Relaxed structures: NaBa2O6I

In NaBa2O6I, a fraction x of the Ba atoms was replaced by Sr. Every composition used one cell of 10 atoms with 2 of these sites, and the atoms and the lattice relaxed.

NaBa2O6I (Fm-3m), relaxed in LDA (GPAW):
{"group": "Fm-3m", "cell": {"a": 8.264}, "sites": [["Ba", "8c", 0.25, 0.25, 0.25], ["I", "4b", 0, 0, 0.5], ["Na", "4a", 0, 0, 0], ["O", "24e", 0, 0, 0.2687]]}

NaBa2O6I (Fm-3m), relaxed in r2SCANh+SOC (our DFT code):
{"group": "Fm-3m", "cell": {"a": 8.324}, "sites": [["Ba", "8c", 0.25, 0.25, 0.25], ["I", "4b", 0, 0, 0.5], ["Na", "4a", 0, 0, 0], ["O", "24e", 0, 0, 0.275]]}

NaBaSrO6I (F-43m), unstable to distortion according to a learned potential, relaxed in PBEsol (our DFT code):
{"group": "F-43m", "cell": {"a": 8.208}, "sites": [["Ba", "4c", 0.25, 0.25, 0.25], ["I", "4b", 0, 0, 0.5], ["Na", "4a", 0, 0, 0], ["O", "24f", 0, 0, 0.2705], ["Sr", "4d", 0.25, 0.25, 0.75]]}

NaBaSrO6I (F-43m), unstable to distortion according to a learned potential, relaxed in r2SCAN (our DFT code):
{"group": "F-43m", "cell": {"a": 8.232}, "sites": [["Ba", "4c", 0.25, 0.25, 0.25], ["I", "4b", 0, 0, 0.5], ["Na", "4a", 0, 0, 0], ["O", "24f", 0, 0, 0.2721], ["Sr", "4d", 0.25, 0.25, 0.75]]}

NaBaSrO6I (F-43m), unstable to distortion according to a learned potential, relaxed in LDA (GPAW):
{"group": "F-43m", "cell": {"a": 8.162}, "sites": [["Ba", "4c", 0.25, 0.25, 0.25], ["I", "4b", 0, 0, 0.5], ["Na", "4a", 0, 0, 0], ["O", "24f", 0, 0, 0.2667], ["Sr", "4d", 0.25, 0.25, 0.75]]}

NaBaSrO6I (F-43m), unstable to distortion according to a learned potential, relaxed in r2SCANh+SOC (our DFT code):
{"group": "F-43m", "cell": {"a": 8.21}, "sites": [["Ba", "4c", 0.25, 0.25, 0.25], ["I", "4b", 0, 0, 0.5], ["Na", "4a", 0, 0, 0], ["O", "24f", 0, 0, 0.2727], ["Sr", "4d", 0.25, 0.25, 0.75]]}

NaSr2O6I (Fm-3m), unstable to distortion according to a learned potential, relaxed in HSE06 (our DFT code):
{"group": "Fm-3m", "cell": {"a": 8.117}, "sites": [["I", "4b", 0, 0, 0.5], ["Na", "4a", 0, 0, 0], ["O", "24e", 0, 0, 0.2712], ["Sr", "8c", 0.25, 0.25, 0.25]]}

NaSr2O6I (Fm-3m), unstable to distortion according to a learned potential, relaxed in r2SCAN (our DFT code):
{"group": "Fm-3m", "cell": {"a": 8.107}, "sites": [["I", "4b", 0, 0, 0.5], ["Na", "4a", 0, 0, 0], ["O", "24e", 0, 0, 0.2697], ["Sr", "8c", 0.25, 0.25, 0.25]]}

NaSr2O6I (Fm-3m), unstable to distortion according to a learned potential, relaxed in LDA (GPAW):
{"group": "Fm-3m", "cell": {"a": 8.049}, "sites": [["I", "4b", 0, 0, 0.5], ["Na", "4a", 0, 0, 0], ["O", "24e", 0, 0, 0.2646], ["Sr", "8c", 0.25, 0.25, 0.25]]}

NaSr2O6I (Fm-3m), unstable to distortion according to a learned potential, relaxed in r2SCANh+SOC (our DFT code):
{"group": "Fm-3m", "cell": {"a": 8.084}, "sites": [["I", "4b", 0, 0, 0.5], ["Na", "4a", 0, 0, 0], ["O", "24e", 0, 0, 0.2702], ["Sr", "8c", 0.25, 0.25, 0.25]]}
